Monoclinic Li3CrMo2O6 from first principles

Li3CrMo2O6 was built from LiMoO2 (R-3m) by replacing 33.3% of the Mo by Cr in an ordered pattern.

The geometry is from r2SCAN (our DFT code, 500 eV cutoff) under symmetry constraints. Single-point runs followed with PBEsol+SOC (VASP). Values from PBEsol (our DFT code) follow a separate relaxation.

Computing times, on virtual CPUs of a shared AMD EPYC server
Method | k-points | One run
r2SCAN (our DFT code) | 8×8×6 | 2.4 min on 1 CPU
PBEsol (our DFT code) | 8×8×6 | 1.7 min on 1 CPU
PBEsol+SOC (VASP) | 8×8×6 | not given
LAK (VASP) | 8×8×6 | not given
HSE06 (VASP) | 8×8×6 | not given
PBEsol+DMFT (w2dynamics) | 8×8×6 | not given
One run is the wall time to compute the 12-atom cell from scratch, at fixed geometry with those k-points, plus any analysis of its bands, orbitals and charges, which differs between methods. HSE06 (VASP) takes its exact exchange from every second k-point along each axis. DMFT's k-points and times are for primitive cells, which can have fewer atoms, and one run covers its bands and all the iterations of its loop.

r2SCAN often misses the gap of magnetic compounds like this one. The density of states is a broadened average over interpolated bands, and can be 20% or more from the value at the Fermi level itself. Bulk Li3CrMo2O6 was computed with parallel spins. At its relaxed geometry under PBEsol, the lower of two antiparallel starts ends about 35 meV per magnetic atom lower, so the moment, gap and stability given are not the ground state's. That test may not hold for r2SCAN, which finds much larger moments.

data_Li3CrMo2O6
_symmetry_space_group_name_H-M 'C2/m'
_symmetry_Int_Tables_number 12
_cell_length_a 4.863
_cell_length_b 8.837
_cell_length_c 5.297
_cell_angle_alpha 90
_cell_angle_beta 107.38
_cell_angle_gamma 90
loop_
_atom_site_label
_atom_site_fract_x
_atom_site_fract_y
_atom_site_fract_z
Li1 0 0 0
Li2 0 0.3424 0
O1 0.2395 0 0.7183
O2 0.2555 0.1533 0.2436
Cr1 0 0.5 0.5
Mo1 0 0.1852 0.5

At 0 K, r2SCAN finds it unstable in this magnetic order, though PBEsol finds no imaginary vibration at the zone centre. Its r2SCAN energy of mixing from LiMoO2 and LiCrO2 in the R-3m structure is +46 meV/atom.

Spin moment per atom (μB): PBEsol gives 0.14, PBEsol+SOC gives 0.15
Density of states within 0.4 eV of E_F (states/eV per atom): PBEsol gives 0.21, PBEsol+SOC gives 0.22

The hybrid HSE06 in our DFT code has no result, as its electronic state failed the program's own checks. The machine-learned potential PET-OMat-S has no result, as it relaxes the crystal to another structure. Dynamical mean-field theory (PBEsol+DMFT in w2dynamics; U = 5.7 eV and J = 0.7 eV on Cr d; U = 3.7 eV and J = 0.53 eV on Mo d; a static U of 8 eV on O p) describes the paramagnet at 600 K. Such results depend on U and J, and some true Mott insulators stay metals. The paramagnet is a metal whose carriers scatter off the localised d electrons of Cr, so no mass enhancement is given. It has unscreened d moments of up to 2.4 μB.